Relaxed structures: HfVSn3S10

In HfVSn3S10, every Sn atom was replaced by Ti, Zr or Pb. Each began in the structure of HfVSn3S10, and the atoms and the lattice relaxed within its symmetry.

HfVSn3S10 (P3m1), spin-polarized, relaxed in rev-vdW-DF2 (VASP):
{"group": "P3m1", "cell": {"a": 3.604, "c": 28.881}, "sites": [["Hf", "1a", 0, 0, 0.397], ["S", "1b", "1/3", "2/3", 0.0447], ["S", "1b", "1/3", "2/3", 0.2451], ["S", "1b", "1/3", "2/3", 0.4475], ["S", "1b", "1/3", "2/3", 0.6538], ["S", "1b", "1/3", "2/3", 0.8606], ["S", "1c", "2/3", "1/3", 0.1404], ["S", "1c", "2/3", "1/3", 0.3465], ["S", "1c", "2/3", "1/3", 0.5491], ["S", "1c", "2/3", "1/3", 0.7559], ["S", "1c", "2/3", "1/3", 0.9564], ["Sn", "1a", 0, 0, 0.1928], ["Sn", "1a", 0, 0, 0.6014], ["Sn", "1a", 0, 0, 0.8082], ["V", "1a", 0, 0, 0.0005]]}

HfVTi3S10 (P3m1), spin-polarized, relaxed in rev-vdW-DF2 (VASP):
{"group": "P3m1", "cell": {"a": 3.414, "c": 28.257}, "sites": [["Hf", "1a", 0, 0, 0.3993], ["S", "1b", "1/3", "2/3", 0.0471], ["S", "1b", "1/3", "2/3", 0.2446], ["S", "1b", "1/3", "2/3", 0.4539], ["S", "1b", "1/3", "2/3", 0.6542], ["S", "1b", "1/3", "2/3", 0.8533], ["S", "1c", "2/3", "1/3", 0.1444], ["S", "1c", "2/3", "1/3", 0.3447], ["S", "1c", "2/3", "1/3", 0.5541], ["S", "1c", "2/3", "1/3", 0.7532], ["S", "1c", "2/3", "1/3", 0.9506], ["Ti", "1a", 0, 0, 0.1946], ["Ti", "1a", 0, 0, 0.6041], ["Ti", "1a", 0, 0, 0.8032], ["V", "1a", 0, 0, 0.9988]]}

HfVZr3S10 (P3m1), spin-polarized, relaxed in rev-vdW-DF2 (VASP):
{"group": "P3m1", "cell": {"a": 3.581, "c": 28.681}, "sites": [["Hf", "1a", 0, 0, 0.398], ["S", "1b", "1/3", "2/3", 0.045], ["S", "1b", "1/3", "2/3", 0.2464], ["S", "1b", "1/3", "2/3", 0.4492], ["S", "1b", "1/3", "2/3", 0.654], ["S", "1b", "1/3", "2/3", 0.8579], ["S", "1c", "2/3", "1/3", 0.1421], ["S", "1c", "2/3", "1/3", 0.3469], ["S", "1c", "2/3", "1/3", 0.5498], ["S", "1c", "2/3", "1/3", 0.7537], ["S", "1c", "2/3", "1/3", 0.9551], ["V", "1a", 0, 0, 0], ["Zr", "1a", 0, 0, 0.1943], ["Zr", "1a", 0, 0, 0.6019], ["Zr", "1a", 0, 0, 0.8058]]}

HfVPb3S10 (P3m1), spin-polarized, unstable to distortion according to a learned potential, relaxed in rev-vdW-DF2 (VASP):
{"group": "P3m1", "cell": {"a": 3.702, "c": 28.398}, "sites": [["Hf", "1a", 0, 0, 0.397], ["Pb", "1a", 0, 0, 0.1898], ["Pb", "1a", 0, 0, 0.6043], ["Pb", "1a", 0, 0, 0.8094], ["S", "1b", "1/3", "2/3", 0.0422], ["S", "1b", "1/3", "2/3", 0.2462], ["S", "1b", "1/3", "2/3", 0.4467], ["S", "1b", "1/3", "2/3", 0.661], ["S", "1b", "1/3", "2/3", 0.8661], ["S", "1c", "2/3", "1/3", 0.1331], ["S", "1c", "2/3", "1/3", 0.3472], ["S", "1c", "2/3", "1/3", 0.5478], ["S", "1c", "2/3", "1/3", 0.7527], ["S", "1c", "2/3", "1/3", 0.957], ["V", "1a", 0, 0, 0.9996]]}

HfVPb3S10 (P3m1), held on the lattice of HfVSn3S10, spin-polarized, relaxed in r2SCAN+D3(BJ) (VASP):
{"group": "P3m1", "cell": {"a": 3.597, "c": 29.062}, "sites": [["Hf", "1a", 0, 0, 0.3966], ["Pb", "1a", 0, 0, 0.1917], ["Pb", "1a", 0, 0, 0.6016], ["Pb", "1a", 0, 0, 0.8095], ["S", "1b", "1/3", "2/3", 0.044], ["S", "1b", "1/3", "2/3", 0.2469], ["S", "1b", "1/3", "2/3", 0.4462], ["S", "1b", "1/3", "2/3", 0.6568], ["S", "1b", "1/3", "2/3", 0.8648], ["S", "1c", "2/3", "1/3", 0.1364], ["S", "1c", "2/3", "1/3", 0.347], ["S", "1c", "2/3", "1/3", 0.5464], ["S", "1c", "2/3", "1/3", 0.7542], ["S", "1c", "2/3", "1/3", 0.9573], ["V", "1a", 0, 0, 0.0006]]}

HfVPb3S10 (P3m1), held on the lattice of HfVSn3S10, spin-polarized, relaxed in rev-vdW-DF2 (VASP):
{"group": "P3m1", "cell": {"a": 3.605, "c": 28.854}, "sites": [["Hf", "1a", 0, 0, 0.3968], ["Pb", "1a", 0, 0, 0.1914], ["Pb", "1a", 0, 0, 0.6024], ["Pb", "1a", 0, 0, 0.8091], ["S", "1b", "1/3", "2/3", 0.0442], ["S", "1b", "1/3", "2/3", 0.248], ["S", "1b", "1/3", "2/3", 0.4473], ["S", "1b", "1/3", "2/3", 0.6593], ["S", "1b", "1/3", "2/3", 0.8661], ["S", "1c", "2/3", "1/3", 0.1345], ["S", "1c", "2/3", "1/3", 0.3463], ["S", "1c", "2/3", "1/3", 0.5457], ["S", "1c", "2/3", "1/3", 0.7522], ["S", "1c", "2/3", "1/3", 0.9563], ["V", "1a", 0, 0, 0.0003]]}
